Computed properties of Cs2BaPbI6 (P4/mmm)

The starting structure is that of CsPbI3 (Pm-3m), with half of the Pb replaced by Ba in one ordered arrangement.

PBE: plane-wave DFT (Quantum ESPRESSO), gave the structure
HSE06@PBE: hybrid DFT (GPAW), at the PBE geometry
MACE-MPA-0+D3(BJ): machine-learned potential, relaxed for itself

Computing times, on virtual CPUs of a shared server
Method | k-points | One run
PBE (Quantum ESPRESSO) | 4×4×2 | 2.9 min on 4 CPUs
HSE06@PBE (GPAW) | 2×2×1 | not given
MACE-MPA-0+D3(BJ) | n/a | under 1 s on 1 CPU
One run is the wall time to compute the 10-atom cell from scratch, at fixed geometry with those k-points, plus any analysis of its bands, orbitals and charges, which differs between methods.

A machine-learned potential finds that this structure, once disturbed, distorts and gains at least 49 meV per atom. The HSE06@PBE k-mesh misses a band edge, which was reached by a step of 0.10 eV along the PBE bands. Spin-orbit coupling is left out of the properties listed below, though the crystal holds I and Pb. The formation energy's elemental references include the I2 molecule.

data_Cs2BaPbI6
_symmetry_space_group_name_H-M 'P4/mmm'
_symmetry_Int_Tables_number 123
_cell_length_a 6.594
_cell_length_b 6.594
_cell_length_c 13.17
_cell_angle_alpha 90
_cell_angle_beta 90
_cell_angle_gamma 90
loop_
_atom_site_label
_atom_site_fract_x
_atom_site_fract_y
_atom_site_fract_z
I1 0 0.5 0
I2 0 0 0.2593
I3 0 0.5 0.5
Cs1 0.5 0.5 0.2687
Ba1 0 0 0
Pb1 0 0 0.5

Ba has 6 I at 3.30 to 3.41 Å; Pb has 6 I at 3.17 to 3.30 Å.

Method | Band gap (eV) | Formation energy (eV/atom) | Volume per atom (Å³)
PBE | 2.02 | −1.460 | 57.27
HSE06@PBE | 2.56 | n/a | n/a
MACE-MPA-0+D3(BJ) | n/a | −1.599 | 55.02

In PBE the gap is nearly direct; the valence edge is mainly I p and Pb s; the conduction edge is mainly Pb p.

At 0 K, MACE-MPA-0+D3(BJ) finds it unstable, with imaginary vibration at the zone centre (down to 30i cm⁻¹).